Relaxed structures: La4Cu3Bi8

One point defect at a time was put into La4Cu3Bi8: Cu vacancy (site 1 of 3); Cu vacancy (site 2 of 3). The perfect cell has 30 atoms. Its lattice was held, and the atoms relaxed.

La4Cu3Bi8 (P-4m2), relaxed in r2SCAN:
{"group": "P-4m2", "cell": {"a": 4.601, "c": 20.09}, "sites": [["Bi", "2e", 0, 0, 0.2518], ["Bi", "2f", 0.5, 0.5, 0.2527], ["Bi", "2g", 0, 0.5, 0.4313], ["Bi", "2g", 0, 0.5, 0.9251], ["Cu", "1a", 0, 0, 0], ["Cu", "1b", 0.5, 0.5, 0], ["Cu", "1c", 0.5, 0.5, 0.5], ["La", "2g", 0, 0.5, 0.1209], ["La", "2g", 0, 0.5, 0.614]]}

La4Cu3Bi8 (P-4m2), relaxed in PBEsol:
{"group": "P-4m2", "cell": {"a": 4.568, "c": 19.477}, "sites": [["Bi", "2e", 0, 0, 0.2518], ["Bi", "2f", 0.5, 0.5, 0.2528], ["Bi", "2g", 0, 0.5, 0.4286], ["Bi", "2g", 0, 0.5, 0.9222], ["Cu", "1a", 0, 0, 0], ["Cu", "1b", 0.5, 0.5, 0], ["Cu", "1c", 0.5, 0.5, 0.5], ["La", "2g", 0, 0.5, 0.119], ["La", "2g", 0, 0.5, 0.6131]]}

A neutral Cu vacancy (site 1 of 3) in La4Cu3Bi8 (P-4m2), 30-atom cell, relaxed in r2SCAN:
{"group": "I-42m", "cell": {"a": 6.507, "c": 40.179}, "sites": [["Bi", "4e", 0, 0, 0.1252], ["Bi", "4e", 0, 0, 0.3747], ["Bi", "8h", 0, 0.5, 0.1255], ["Bi", "8i", 0.2477, 0.2477, 0.0355], ["Bi", "8i", 0.2499, 0.2499, 0.2843], ["Cu", "2b", 0, 0, 0.5], ["Cu", "4c", 0, 0.5, 0], ["Cu", "4d", 0, 0.5, 0.25], ["La", "8i", 0.2482, 0.2482, 0.4409], ["La", "8i", 0.25, 0.25, 0.6924]]}

A neutral Cu vacancy (site 1 of 3) in La4Cu3Bi8 (P-4m2), 30-atom cell, relaxed in PBEsol:
{"group": "I-42m", "cell": {"a": 6.461, "c": 38.954}, "sites": [["Bi", "4e", 0, 0, 0.1253], ["Bi", "4e", 0, 0, 0.3747], ["Bi", "8h", 0, 0.5, 0.1257], ["Bi", "8i", 0.247, 0.247, 0.0369], ["Bi", "8i", 0.2499, 0.2499, 0.7856], ["Cu", "2b", 0, 0, 0.5], ["Cu", "4c", 0, 0.5, 0], ["Cu", "4d", 0, 0.5, 0.25], ["La", "8i", 0.2482, 0.2482, 0.4415], ["La", "8i", 0.2499, 0.2499, 0.6929]]}

A neutral Cu vacancy (site 2 of 3) in La4Cu3Bi8 (P-4m2), 30-atom cell, relaxed in r2SCAN:
{"group": "I-42m", "cell": {"a": 6.507, "c": 40.179}, "sites": [["Bi", "4e", 0, 0, 0.1259], ["Bi", "4e", 0, 0, 0.374], ["Bi", "8h", 0, 0.5, 0.1249], ["Bi", "8i", 0.2476, 0.2476, 0.9645], ["Bi", "8i", 0.2498, 0.2498, 0.7157], ["Cu", "2b", 0, 0, 0.5], ["Cu", "4c", 0, 0.5, 0], ["Cu", "4e", 0, 0, 0.2499], ["La", "8i", 0.2482, 0.2482, 0.5591], ["La", "8i", 0.2499, 0.2499, 0.3075]]}

A neutral Cu vacancy (site 2 of 3) in La4Cu3Bi8 (P-4m2), 30-atom cell, relaxed in PBEsol:
{"group": "I-42m", "cell": {"a": 6.461, "c": 38.954}, "sites": [["Bi", "4e", 0, 0, 0.126], ["Bi", "4e", 0, 0, 0.374], ["Bi", "8h", 0, 0.5, 0.125], ["Bi", "8i", 0.247, 0.247, 0.9631], ["Bi", "8i", 0.2498, 0.2498, 0.7143], ["Cu", "2b", 0, 0, 0.5], ["Cu", "4c", 0, 0.5, 0], ["Cu", "4e", 0, 0, 0.2499], ["La", "8i", 0.2482, 0.2482, 0.5584], ["La", "8i", 0.2499, 0.2499, 0.307]]}
